AgCuTl2S4 (I-42m)

AgCuTl2S4 was built from AgCuIn2S4 (I-42m) by replacing In by Tl.

Method
We optimised the atoms and lattice with plane-wave PBEsol in our DFT code, keeping the symmetry. For comparison we relaxed it with the hybrid HSE06 (our DFT code) and the machine-learned potential SevenNet-l3i5.

Computing times, on virtual CPUs of a shared AMD EPYC server
Method | k-points | One run
PBEsol (our DFT code) | 9×9×9 | 78 s on 1 CPU
r2SCAN (our DFT code) | 9×9×9 | 87 s on 1 CPU
mTASK (VASP) | 9×9×9 | not given
HISS (our DFT code) | 9×9×9 | 69 s on 16 CPUs
HSE06 (our DFT code) | 9×9×9 | 69 s on 16 CPUs
SevenNet-l3i5 | n/a | under 1 s on 1 CPU
One run is the wall time to compute the 8-atom cell from scratch, at fixed geometry with those k-points, plus any analysis of its bands, orbitals and charges, which differs between methods.

Spin-orbit coupling is left out of the properties listed below, though the crystal holds Tl. The formation energy's elemental references include the S8 molecule.

Structure
The crystal is tetragonal (I-42m). Its primitive cell in POSCAR format:
AgCuTl2S4
1.0
-2.8851 2.8851 5.5929
2.8851 -2.8851 5.5929
2.8851 2.8851 -5.5929
S Cu Ag Tl
4 1 1 2
Direct
0.158 0.6233 0
0.3767 0.3767 0.5347
0.6233 0.158 0
0.842 0.842 0.4653
0.5 0.5 0
0 0 0
0.25 0.75 0.5
0.75 0.25 0.5

Properties
Property | Method and value
Band gap (eV) | PBEsol gives 0.00, HSE06 gives 0.20
Formation energy (eV/atom) | PBEsol gives −0.210, HSE06 gives −0.264, SevenNet-l3i5 gives −0.206
Volume per atom (Å³) | PBEsol gives 23.28, HSE06 gives 23.95, SevenNet-l3i5 gives 24.67
Bulk modulus (GPa) | PBEsol gives 62, SevenNet-l3i5 gives 50
Shear modulus (GPa) | PBEsol gives 18, SevenNet-l3i5 gives 13
Debye temperature from elasticity (K) | PBEsol gives 198, SevenNet-l3i5 gives 172

It has no band gap in PBEsol. The hybrid HISS in our DFT code disagrees on the band gap, giving 0.69 eV.

Stability
At 0 K, PBEsol finds no imaginary vibration at the zone centre.